Relaxed structures: Fe2PtPdSi2

In Fe2PtPdSi2, one Fe atom in 8 was replaced by Mn, Ru or Os. All runs used one cell of 24 atoms, in which the atoms and the lattice relaxed.

Fe2PtPdSi2 (P4mm), spin-polarized, relaxed in r2SCAN:
{"group": "P4mm", "cell": {"a": 3.543, "c": 6.232}, "sites": [["Fe", "2c", 0, 0.5, 0.9998], ["Pd", "1a", 0, 0, 0.635], ["Pt", "1b", 0.5, 0.5, 0.3606], ["Si", "1a", 0, 0, 0.2552], ["Si", "1b", 0.5, 0.5, 0.746]]}

Fe2PtPdSi2 (P4mm), spin-polarized, relaxed in HSE06:
{"group": "P4mm", "cell": {"a": 3.514, "c": 6.503}, "sites": [["Fe", "2c", 0, 0.5, 0.9983], ["Pd", "1a", 0, 0, 0.6302], ["Pt", "1b", 0.5, 0.5, 0.3677], ["Si", "1a", 0, 0, 0.2688], ["Si", "1b", 0.5, 0.5, 0.7332]]}

Fe2PtPdSi2 (P4mm), spin-polarized, relaxed in HSEsol:
{"group": "P4mm", "cell": {"a": 3.481, "c": 6.41}, "sites": [["Fe", "2c", 0, 0.5, 0.9988], ["Pd", "1b", 0.5, 0.5, 0.631], ["Pt", "1a", 0, 0, 0.3659], ["Si", "1a", 0, 0, 0.7358], ["Si", "1b", 0.5, 0.5, 0.2661]]}

Mn substituting for Fe in Fe2PtPdSi2 (P4mm), 1 in 8, spin-polarized, relaxed in r2SCAN:
{"group": "Imm2", "cell": {"a": 7.1, "b": 7.106, "c": 12.474}, "sites": [["Fe", "2a", 0, 0, 0.0001], ["Fe", "2a", 0, 0, 0.5], ["Fe", "2b", 0, 0.5, 0.5], ["Fe", "8e", 0.2458, 0.254, 0.5001], ["Mn", "2b", 0, 0.5, 0.9999], ["Pd", "4d", 0, 0.2496, 0.1818], ["Pd", "4d", 0, 0.252, 0.6832], ["Pt", "4c", 0.2489, 0.5, 0.319], ["Pt", "4c", 0.2491, 0, 0.3205], ["Si", "4c", 0.2442, 0, 0.6267], ["Si", "4c", 0.2497, 0, 0.1281], ["Si", "4d", 0, 0.2456, 0.8728], ["Si", "4d", 0, 0.249, 0.3712]]}

Mn substituting for Fe in Fe2PtPdSi2 (P4mm), 1 in 8, spin-polarized, relaxed in PBEsol:
{"group": "Imm2", "cell": {"a": 7.061, "b": 7.063, "c": 12.295}, "sites": [["Fe", "2a", 0, 0, 0.5], ["Fe", "2b", 0, 0.5, 0.0007], ["Fe", "2b", 0, 0.5, 0.4993], ["Fe", "8e", 0.2492, 0.2494, 0.5], ["Mn", "2a", 0, 0, 0.9999], ["Pd", "4d", 0, 0.2483, 0.6826], ["Pd", "4d", 0, 0.2493, 0.1828], ["Pt", "4c", 0.249, 0, 0.3194], ["Pt", "4c", 0.2497, 0, 0.8194], ["Si", "4c", 0.245, 0.5, 0.6249], ["Si", "4c", 0.2492, 0.5, 0.1245], ["Si", "4d", 0, 0.2509, 0.3754], ["Si", "4d", 0, 0.2545, 0.8747]]}

Ru substituting for Fe in Fe2PtPdSi2 (P4mm), 1 in 8, spin-polarized, relaxed in r2SCAN:
{"group": "Imm2", "cell": {"a": 7.094, "b": 7.166, "c": 12.55}, "sites": [["Fe", "2a", 0, 0, 0.7502], ["Fe", "2b", 0, 0.5, 0.2491], ["Fe", "2b", 0, 0.5, 0.751], ["Fe", "8e", 0.2358, 0.2389, 0.75], ["Pd", "4c", 0.2384, 0.5, 0.5677], ["Pd", "4c", 0.2459, 0.5, 0.0652], ["Pt", "4d", 0, 0.2533, 0.9329], ["Pt", "4d", 0, 0.2591, 0.4303], ["Ru", "2a", 0, 0, 0.2488], ["Si", "4c", 0.2442, 0, 0.8815], ["Si", "4c", 0.2442, 0, 0.3757], ["Si", "4d", 0, 0.2452, 0.6191], ["Si", "4d", 0, 0.2456, 0.1245]]}

Ru substituting for Fe in Fe2PtPdSi2 (P4mm), 1 in 8, spin-polarized, relaxed in PBEsol:
{"group": "Imm2", "cell": {"a": 7.064, "b": 7.11, "c": 12.369}, "sites": [["Fe", "2a", 0, 0, 0.75], ["Fe", "2b", 0, 0.5, 0.2505], ["Fe", "2b", 0, 0.5, 0.749], ["Fe", "8e", 0.2412, 0.2412, 0.7501], ["Pd", "4c", 0.2451, 0.5, 0.5669], ["Pd", "4c", 0.25, 0.5, 0.0658], ["Pt", "4d", 0, 0.2505, 0.9319], ["Pt", "4d", 0, 0.255, 0.4316], ["Ru", "2a", 0, 0, 0.2496], ["Si", "4c", 0.2483, 0.5, 0.8742], ["Si", "4c", 0.249, 0, 0.8771], ["Si", "4d", 0, 0.2491, 0.6235], ["Si", "4d", 0, 0.2521, 0.1258]]}

Ru substituting for Fe in Fe2PtPdSi2 (P4mm), 1 in 8, spin-polarized, relaxed in HSE06 (doubtful: the cells may differ in a second way, such as a distortion that only some of them made, so their differences needn't come from the stated change):
{"group": "Imm2", "cell": {"a": 6.548, "b": 7.573, "c": 13.04}, "sites": [["Fe", "2a", 0, 0, 0.2503], ["Fe", "2a", 0, 0, 0.7415], ["Fe", "2b", 0, 0.5, 0.2442], ["Fe", "8e", 0.2388, 0.2594, 0.2547], ["Pd", "4c", 0.2363, 0, 0.0628], ["Pd", "4c", 0.2492, 0, 0.5647], ["Pt", "4d", 0, 0.2439, 0.9326], ["Pt", "4d", 0, 0.2458, 0.4359], ["Ru", "2b", 0, 0.5, 0.7457], ["Si", "4c", 0.242, 0.5, 0.882], ["Si", "4c", 0.2443, 0.5, 0.3839], ["Si", "4d", 0, 0.2544, 0.1152], ["Si", "4d", 0, 0.2641, 0.6192]]}

Os substituting for Fe in Fe2PtPdSi2 (P4mm), 1 in 8, spin-polarized, relaxed in r2SCAN:
{"group": "Imm2", "cell": {"a": 7.012, "b": 7.25, "c": 12.586}, "sites": [["Fe", "2a", 0, 0, 0.7508], ["Fe", "2b", 0, 0.5, 0.249], ["Fe", "2b", 0, 0.5, 0.7507], ["Fe", "8e", 0.2358, 0.2409, 0.7498], ["Os", "2a", 0, 0, 0.2495], ["Pd", "4c", 0.2357, 0.5, 0.5664], ["Pd", "4c", 0.2462, 0.5, 0.0662], ["Pt", "4d", 0, 0.2525, 0.9328], ["Pt", "4d", 0, 0.2595, 0.4304], ["Si", "4c", 0.2443, 0, 0.8808], ["Si", "4c", 0.2477, 0, 0.3777], ["Si", "4d", 0, 0.244, 0.6188], ["Si", "4d", 0, 0.2459, 0.1239]]}

Os substituting for Fe in Fe2PtPdSi2 (P4mm), 1 in 8, spin-polarized, relaxed in PBEsol:
{"group": "Imm2", "cell": {"a": 7.074, "b": 7.122, "c": 12.374}, "sites": [["Fe", "2a", 0, 0, 0.75], ["Fe", "2b", 0, 0.5, 0.2504], ["Fe", "2b", 0, 0.5, 0.7487], ["Fe", "8e", 0.2419, 0.2419, 0.7501], ["Os", "2a", 0, 0, 0.2499], ["Pd", "4c", 0.2439, 0.5, 0.5663], ["Pd", "4c", 0.2493, 0, 0.5661], ["Pt", "4d", 0, 0.2499, 0.9317], ["Pt", "4d", 0, 0.2562, 0.432], ["Si", "4c", 0.2455, 0.5, 0.875], ["Si", "4c", 0.249, 0, 0.8766], ["Si", "4d", 0, 0.2488, 0.6239], ["Si", "4d", 0, 0.2539, 0.1251]]}

Os substituting for Fe in Fe2PtPdSi2 (P4mm), 1 in 8, spin-polarized, relaxed in HSE06 (doubtful: the cells may differ in a second way, such as a distortion that only some of them made, so their differences needn't come from the stated change):
{"group": "Imm2", "cell": {"a": 6.575, "b": 7.574, "c": 13.035}, "sites": [["Fe", "2a", 0, 0, 0.2455], ["Fe", "2b", 0, 0.5, 0.2504], ["Fe", "2b", 0, 0.5, 0.7414], ["Fe", "8e", 0.2384, 0.2408, 0.2543], ["Os", "2a", 0, 0, 0.7458], ["Pd", "4c", 0.2342, 0.5, 0.0627], ["Pd", "4c", 0.2491, 0.5, 0.5652], ["Pt", "4d", 0, 0.2547, 0.4355], ["Pt", "4d", 0, 0.258, 0.9325], ["Si", "4c", 0.2432, 0, 0.8826], ["Si", "4c", 0.2434, 0, 0.384], ["Si", "4d", 0, 0.2359, 0.6187], ["Si", "4d", 0, 0.2444, 0.1151]]}

Os substituting for Fe in Fe2PtPdSi2 (P4mm), 1 in 8, spin-polarized, relaxed in HSEsol (doubtful: the cells may differ in a second way, such as a distortion that only some of them made, so their differences needn't come from the stated change):
{"group": "Imm2", "cell": {"a": 6.445, "b": 7.555, "c": 12.974}, "sites": [["Fe", "2a", 0, 0, 0.2494], ["Fe", "2a", 0, 0, 0.7408], ["Fe", "2b", 0, 0.5, 0.2448], ["Fe", "8e", 0.238, 0.2594, 0.255], ["Os", "2b", 0, 0.5, 0.7453], ["Pd", "4c", 0.2354, 0, 0.0618], ["Pd", "4c", 0.2498, 0.5, 0.0651], ["Pt", "4d", 0, 0.2428, 0.9328], ["Pt", "4d", 0, 0.2451, 0.436], ["Si", "4c", 0.2441, 0.5, 0.3832], ["Si", "4c", 0.2447, 0.5, 0.8825], ["Si", "4d", 0, 0.2543, 0.1157], ["Si", "4d", 0, 0.2625, 0.6193]]}
